Nb5O12 (C2)

The starting structure is that of V5O12 (C2), with V replaced by Nb.

Method
PBE: plane-wave DFT, gave the structure
MACE-MPA-0: machine-learned potential, relaxed for itself

Computing times, on virtual CPUs of a shared Intel Xeon (Granite Rapids) server
Method | k-points | One run
PBE | 5×5×6 | 4.7 min on 1 CPU
MACE-MPA-0 | n/a | under 1 s on 1 CPU
One run is the wall time to compute the 17-atom cell from scratch, at fixed geometry with those k-points, plus any analysis of its bands, orbitals and charges, which differs between methods.

The density of states is a broadened average over interpolated bands, and can be 20% or more from the value at the Fermi level itself. The orbitals' densities at the program's own Fermi level add up to more than the PBE density of states. Two such values in three are over 10% too low, and some by half. The k-mesh alone can make changes of about 3% in the density of states, so its trend here is hardly resolved. A review of the runs doubts the density of states, as the average over energy may be far from the value at the Fermi level itself, and can even change the other way.

Properties
Property | Method and value
Formation energy (eV/atom) | PBE gives −2.537, MACE-MPA-0 gives −2.628
Volume per atom (Å³) | PBE gives 16.95, MACE-MPA-0 gives 16.86
Bulk modulus (GPa) | MACE-MPA-0 gives 24
Density of states within 0.4 eV of E_F (states/eV per atom) | PBE gives 0.26

It has no band gap in PBE, and the states at the Fermi level are mainly Nb d. r2SCAN in a DFT program has no result, as its relaxation didn't settle in 14 steps.

Experiment
A sample of this composition has been made, with a cell that fits Cmcm (McQueen et al., 2007).

Stability
At 0 K, MACE-MPA-0 finds no imaginary vibration in a supercell of 34 atoms.

Structure
Monoclinic, C2 (No. 5), with a = 11.503 Å, b = 7.962 Å, c = 6.619 Å, β = 108.1°
O 4c (0.4168, 0.449, 0.187), 4c (0.2438, 0.201, 0.016), 4c (0.1243, 0.118, 0.457), 4c (0.1572, 0.474, 0.217), 4c (0.1925, 0.446, 0.710), 4c (0.3800, 0.272, 0.526)
Nb 4c (0.2530, 0.431, 0.025), 4c (0.2896, 0.078, 0.512), 2b (0, 0.955, 1/2)